Relaxed structures: Zr3GeO8

In Zr3GeO8, one Ge atom in 4 was replaced by Cr, As or Se. All runs used one cell of 48 atoms, in which the atoms and the lattice relaxed.

Cr substituting for Ge in Zr3GeO8 (I-42m), 1 in 4, spin-polarized, relaxed in HSE06:
{"group": "I-4m2", "cell": {"a": 7.072, "c": 20.896}, "sites": [["Cr", "2b", 0, 0, 0.5], ["Ge", "2a", 0, 0, 0], ["Ge", "2c", 0, 0.5, 0.25], ["Ge", "2d", 0, 0.5, 0.75], ["O", "8i", 0, 0.1961, 0.6702], ["O", "8i", 0, 0.1965, 0.1702], ["O", "8i", 0, 0.2136, 0.0444], ["O", "8i", 0, 0.2149, 0.5449], ["O", "8i", 0, 0.2866, 0.7945], ["O", "8i", 0, 0.2868, 0.2946], ["O", "8i", 0, 0.3019, 0.4207], ["O", "8i", 0, 0.3028, 0.9201], ["Zr", "4e", 0, 0, 0.2499], ["Zr", "4f", 0, 0.5, 0.5004], ["Zr", "16j", 0.2498, 0.2499, 0.375]]}

Cr substituting for Ge in Zr3GeO8 (I-42m), 1 in 4, spin-polarized, relaxed in PBEsol:
{"group": "I-4m2", "cell": {"a": 7.071, "c": 20.843}, "sites": [["Cr", "2b", 0, 0, 0.5], ["Ge", "2a", 0, 0, 0], ["Ge", "2c", 0, 0.5, 0.25], ["Ge", "2d", 0, 0.5, 0.75], ["O", "8i", 0, 0.1969, 0.6706], ["O", "8i", 0, 0.1974, 0.1707], ["O", "8i", 0, 0.2147, 0.0451], ["O", "8i", 0, 0.2154, 0.5452], ["O", "8i", 0, 0.2854, 0.7951], ["O", "8i", 0, 0.2856, 0.2953], ["O", "8i", 0, 0.3012, 0.4211], ["O", "8i", 0, 0.302, 0.9206], ["Zr", "4e", 0, 0, 0.25], ["Zr", "4f", 0, 0.5, 0.5004], ["Zr", "16j", 0.2498, 0.25, 0.3751]]}

Cr substituting for Ge in Zr3GeO8 (I-42m), 1 in 4, spin-polarized, relaxed in r2SCAN:
{"group": "I-4m2", "cell": {"a": 7.094, "c": 20.973}, "sites": [["Cr", "2b", 0, 0, 0.5], ["Ge", "2a", 0, 0, 0], ["Ge", "2c", 0, 0.5, 0.25], ["Ge", "2d", 0, 0.5, 0.75], ["O", "8i", 0, 0.1958, 0.6702], ["O", "8i", 0, 0.1962, 0.1701], ["O", "8i", 0, 0.2134, 0.0443], ["O", "8i", 0, 0.2154, 0.5449], ["O", "8i", 0, 0.2869, 0.7944], ["O", "8i", 0, 0.2871, 0.2945], ["O", "8i", 0, 0.3017, 0.4208], ["O", "8i", 0, 0.3029, 0.92], ["Zr", "4e", 0, 0, 0.2499], ["Zr", "4f", 0, 0.5, 0.5004], ["Zr", "16j", 0.2498, 0.2499, 0.375]]}

Cr substituting for Ge in Zr3GeO8 (I-42m), 1 in 4, spin-polarized, relaxed in r2SCAN+rVV10:
{"group": "I-4m2", "cell": {"a": 7.08, "c": 20.902}, "sites": [["Cr", "2b", 0, 0, 0.5], ["Ge", "2a", 0, 0, 0], ["Ge", "2c", 0, 0.5, 0.25], ["Ge", "2d", 0, 0.5, 0.75], ["O", "8i", 0, 0.1962, 0.6704], ["O", "8i", 0, 0.1967, 0.1704], ["O", "8i", 0, 0.2134, 0.0446], ["O", "8i", 0, 0.2154, 0.5452], ["O", "8i", 0, 0.2869, 0.7946], ["O", "8i", 0, 0.2871, 0.2948], ["O", "8i", 0, 0.3011, 0.421], ["O", "8i", 0, 0.3025, 0.9203], ["Zr", "4e", 0, 0, 0.2499], ["Zr", "4f", 0, 0.5, 0.5004], ["Zr", "16j", 0.2498, 0.2499, 0.375]]}

As substituting for Ge in Zr3GeO8 (I-42m), 1 in 4, spin-polarized, relaxed in HSE06:
{"group": "I-4m2", "cell": {"a": 7.088, "c": 20.925}, "sites": [["As", "2b", 0, 0, 0.5], ["Ge", "2a", 0, 0, 0], ["Ge", "2c", 0, 0.5, 0.25], ["Ge", "2d", 0, 0.5, 0.75], ["O", "8i", 0, 0.1957, 0.6705], ["O", "8i", 0, 0.196, 0.1703], ["O", "8i", 0, 0.2142, 0.0442], ["O", "8i", 0, 0.2222, 0.5462], ["O", "8i", 0, 0.2869, 0.7944], ["O", "8i", 0, 0.287, 0.2945], ["O", "8i", 0, 0.3004, 0.9198], ["O", "8i", 0, 0.3007, 0.4205], ["Zr", "4e", 0, 0, 0.25], ["Zr", "4f", 0, 0.5, 0.5004], ["Zr", "16j", 0.2497, 0.2499, 0.8746]]}

As substituting for Ge in Zr3GeO8 (I-42m), 1 in 4, spin-polarized, relaxed in PBEsol:
{"group": "I-4m2", "cell": {"a": 7.087, "c": 20.87}, "sites": [["As", "2b", 0, 0, 0.5], ["Ge", "2a", 0, 0, 0], ["Ge", "2c", 0, 0.5, 0.25], ["Ge", "2d", 0, 0.5, 0.75], ["O", "8i", 0, 0.1965, 0.671], ["O", "8i", 0, 0.1969, 0.1707], ["O", "8i", 0, 0.2155, 0.0449], ["O", "8i", 0, 0.2233, 0.5471], ["O", "8i", 0, 0.2858, 0.7951], ["O", "8i", 0, 0.2859, 0.2952], ["O", "8i", 0, 0.2992, 0.9204], ["O", "8i", 0, 0.2994, 0.4211], ["Zr", "4e", 0, 0, 0.2499], ["Zr", "4f", 0, 0.5, 0.5004], ["Zr", "16j", 0.2498, 0.25, 0.8747]]}

As substituting for Ge in Zr3GeO8 (I-42m), 1 in 4, spin-polarized, relaxed in r2SCAN:
{"group": "I-4m2", "cell": {"a": 7.11, "c": 21.006}, "sites": [["As", "2b", 0, 0, 0.5], ["Ge", "2a", 0, 0, 0], ["Ge", "2c", 0, 0.5, 0.25], ["Ge", "2d", 0, 0.5, 0.75], ["O", "8i", 0, 0.1954, 0.6704], ["O", "8i", 0, 0.1957, 0.1702], ["O", "8i", 0, 0.2139, 0.0441], ["O", "8i", 0, 0.2222, 0.5462], ["O", "8i", 0, 0.2871, 0.7943], ["O", "8i", 0, 0.2872, 0.2944], ["O", "8i", 0, 0.3007, 0.9197], ["O", "8i", 0, 0.3013, 0.4203], ["Zr", "4e", 0, 0, 0.25], ["Zr", "4f", 0, 0.5, 0.5004], ["Zr", "16j", 0.2497, 0.2499, 0.8746]]}

As substituting for Ge in Zr3GeO8 (I-42m), 1 in 4, spin-polarized, relaxed in r2SCAN+rVV10:
{"group": "I-4m2", "cell": {"a": 7.096, "c": 20.933}, "sites": [["As", "2b", 0, 0, 0.5], ["Ge", "2a", 0, 0, 0], ["Ge", "2c", 0, 0.5, 0.25], ["Ge", "2d", 0, 0.5, 0.75], ["O", "8i", 0, 0.1958, 0.6707], ["O", "8i", 0, 0.1961, 0.1705], ["O", "8i", 0, 0.2139, 0.0444], ["O", "8i", 0, 0.2221, 0.5464], ["O", "8i", 0, 0.2872, 0.7946], ["O", "8i", 0, 0.2873, 0.2946], ["O", "8i", 0, 0.3002, 0.92], ["O", "8i", 0, 0.3008, 0.4206], ["Zr", "4e", 0, 0, 0.25], ["Zr", "4f", 0, 0.5, 0.5004], ["Zr", "16j", 0.2497, 0.2499, 0.8746]]}

Se substituting for Ge in Zr3GeO8 (I-42m), 1 in 4, relaxed in HSE06:
48
Lattice="4.9323 -4.9323 0 -5.1334 -5.1334 -0.0816 0.0163 4.9486 -10.422" pbc="T T T"
Ge -2.634 -2.63 -10.436
Ge 2.397 -2.531 -10.416
O 1.275 -3.653 -9.605
O -1.543 -1.539 -9.542
O 3.464 -1.464 -9.454
O 1.386 1.39 -9.523
O -1.168 -4.143 -8.823
O -4.148 -1.163 -8.823
O 0.892 -1.034 -8.817
O -1.039 0.897 -8.817
Zr -0.124 -2.602 -7.925
Zr -2.607 -0.12 -7.925
Zr 2.388 -0.057 -7.873
Zr -0.061 2.392 -7.873
O 1.547 -3.38 -7.072
O -1.598 -1.594 -6.932
O 1.598 1.602 -6.896
O 3.549 -1.379 -6.802
O 1.074 -5.833 -6.207
O -0.905 -3.854 -6.207
O 1.051 -1.019 -6.162
O -1.023 1.056 -6.162
Zr -2.603 -2.598 -5.259
Se -0.052 -4.98 -5.203
Zr 2.458 -2.47 -5.224
Ge -0.055 -0.051 -5.151
O -4.077 -4.073 -4.378
O 1.037 -3.891 -4.425
O -1.207 -1.203 -4.356
O -1.555 -6.482 -4.086
O 1.264 -6.574 -3.64
O -1.646 -3.664 -3.64
O 3.42 -3.709 -3.565
O 1.219 -1.508 -3.565
Zr -0.332 -7.641 -2.718
Zr -2.713 -5.26 -2.718
Zr 2.343 -5.129 -2.641
Zr -0.201 -2.585 -2.641
O -1.089 -6.017 -1.686
O -4.158 -4.154 -1.746
O 0.887 -4.041 -1.747
O -1.016 -1.012 -1.659
O 1.375 -6.403 -0.959
O -1.475 -3.553 -0.959
O 3.534 -3.467 -0.92
O 1.461 -1.394 -0.92
Zr -5.115 -5.111 -0.103
Zr -0.101 -5.029 -0.09

Se substituting for Ge in Zr3GeO8 (I-42m), 1 in 4, relaxed in PBEsol:
48
Lattice="4.9371 -4.9371 0 -5.1139 -5.1139 -0.0351 0.0518 4.9889 -10.4102" pbc="T T T"
Ge -2.589 -2.584 -10.388
Ge 2.433 -2.5 -10.395
O 1.314 -3.619 -9.547
O -1.491 -1.486 -9.486
O 1.412 1.416 -9.495
O 3.51 -1.423 -9.431
O -1.12 -4.088 -8.783
O -4.093 -1.116 -8.783
O 0.945 -1.001 -8.796
O -1.005 0.949 -8.796
Zr -0.075 -2.551 -7.875
Zr -2.555 -0.071 -7.875
Zr 2.436 -0.017 -7.849
Zr -0.021 2.441 -7.849
O 1.576 -3.356 -7.011
O -1.555 -1.55 -6.884
O 1.616 1.62 -6.884
O 3.581 -1.352 -6.772
O -0.908 -3.819 -6.186
O 1.075 -1.005 -6.161
O -3.824 -0.904 -6.186
O -1.009 1.079 -6.161
Se -0.04 -4.973 -5.154
Zr -2.563 -2.559 -5.223
Zr 2.485 -2.448 -5.201
Ge -0.027 -0.022 -5.131
O 1.078 -3.855 -4.365
O -4.015 -4.011 -4.321
O -1.179 -1.175 -4.309
O -1.483 -6.416 -4.034
O 1.294 -6.521 -3.614
O 3.472 -3.674 -3.575
O -1.588 -3.639 -3.614
O 1.259 -1.461 -3.575
Zr -0.259 -7.589 -2.658
Zr -2.656 -5.192 -2.658
Zr 2.385 -5.074 -2.619
Zr -0.141 -2.548 -2.619
O -4.15 -4.146 -1.699
O 0.889 -4.043 -1.717
O -1.09 -6.023 -1.617
O -1.025 -1.021 -1.627
O 1.351 -6.426 -0.965
O -1.493 -3.582 -0.965
O 3.513 -3.504 -0.944
O 1.429 -1.42 -0.944
Zr -5.107 -5.103 -0.051
Zr -0.092 -5.025 -0.055

Se substituting for Ge in Zr3GeO8 (I-42m), 1 in 4, relaxed in r2SCAN:
48
Lattice="4.9556 -4.9556 0 -5.1344 -5.1344 -0.0451 0.0426 4.9982 -10.4763" pbc="T T T"
Ge -2.603 -2.599 -10.464
Ge 2.439 -2.513 -10.465
O 1.323 -3.628 -9.631
O -1.511 -1.507 -9.566
O 1.423 1.427 -9.57
O 3.508 -1.443 -9.503
O -1.123 -4.118 -8.836
O -4.122 -1.119 -8.836
O 0.933 -1.001 -8.845
O -1.005 0.937 -8.845
Zr -0.083 -2.566 -7.935
Zr -2.57 -0.078 -7.935
Zr 2.439 -0.024 -7.906
Zr -0.028 2.444 -7.906
O 1.578 -3.373 -7.082
O -1.576 -1.572 -6.945
O 1.618 1.622 -6.929
O 3.581 -1.37 -6.833
O 1.108 -5.847 -6.222
O -0.896 -3.843 -6.222
O 1.065 -1.016 -6.186
O -1.02 1.069 -6.186
Zr -2.583 -2.578 -5.256
Se -0.029 -4.98 -5.213
Zr 2.489 -2.462 -5.236
Ge -0.038 -0.034 -5.179
O -4.06 -4.055 -4.37
O 1.068 -3.884 -4.426
O -1.183 -1.179 -4.36
O -1.513 -6.464 -4.072
O 1.304 -6.573 -3.632
O 3.454 -3.697 -3.574
O -1.622 -3.648 -3.632
O 1.255 -1.498 -3.574
Zr -0.283 -7.633 -2.691
Zr -2.682 -5.234 -2.691
Zr 2.382 -5.114 -2.635
Zr -0.163 -2.569 -2.635
O -1.083 -6.035 -1.652
O -4.164 -4.159 -1.727
O 0.893 -4.058 -1.742
O -1.02 -1.015 -1.65
O 1.375 -6.44 -0.952
O -1.489 -3.576 -0.952
O 3.535 -3.499 -0.927
O 1.453 -1.416 -0.927
Zr -5.119 -5.115 -0.063
Zr -0.091 -5.042 -0.064

Se substituting for Ge in Zr3GeO8 (I-42m), 1 in 4, relaxed in r2SCAN+rVV10:
48
Lattice="4.9498 -4.9498 0 -5.1174 -5.1174 -0.0222 0.0603 5.0101 -10.4504" pbc="T T T"
Ge -2.576 -2.572 -10.42
Ge 2.452 -2.493 -10.434
O 1.344 -3.602 -9.586
O -1.486 -1.482 -9.521
O 3.522 -1.424 -9.473
O 1.438 1.442 -9.538
O -1.097 -4.085 -8.798
O -4.089 -1.093 -8.798
O 0.956 -0.981 -8.819
O -0.985 0.961 -8.819
Zr -0.058 -2.534 -7.897
Zr -2.538 -0.054 -7.897
Zr 2.46 -0.004 -7.88
Zr -0.008 2.465 -7.88
O 1.594 -3.351 -7.043
O -1.554 -1.55 -6.908
O 1.625 1.63 -6.908
O 3.594 -1.352 -6.803
O 1.123 -5.829 -6.199
O -0.883 -3.822 -6.199
O 1.072 -1.004 -6.172
O -1.009 1.076 -6.172
Se -0.019 -4.964 -5.189
Zr -2.561 -2.556 -5.225
Zr 2.498 -2.447 -5.215
Ge -0.027 -0.022 -5.161
O 1.079 -3.866 -4.399
O -4.03 -4.026 -4.335
O -1.166 -1.162 -4.333
O -1.484 -6.429 -4.032
O 1.317 -6.542 -3.613
O 3.467 -3.678 -3.571
O -1.597 -3.629 -3.613
O 1.267 -1.478 -3.571
Zr -0.252 -7.599 -2.658
Zr -2.653 -5.197 -2.658
Zr 2.396 -5.083 -2.618
Zr -0.138 -2.549 -2.618
O -4.152 -4.148 -1.699
O 0.894 -4.052 -1.724
O -1.082 -6.027 -1.614
O -1.022 -1.017 -1.631
O 1.366 -6.441 -0.95
O -1.495 -3.579 -0.95
O 3.518 -3.507 -0.934
O 1.439 -1.427 -0.934
Zr -5.107 -5.102 -0.037
Zr -0.086 -5.031 -0.048
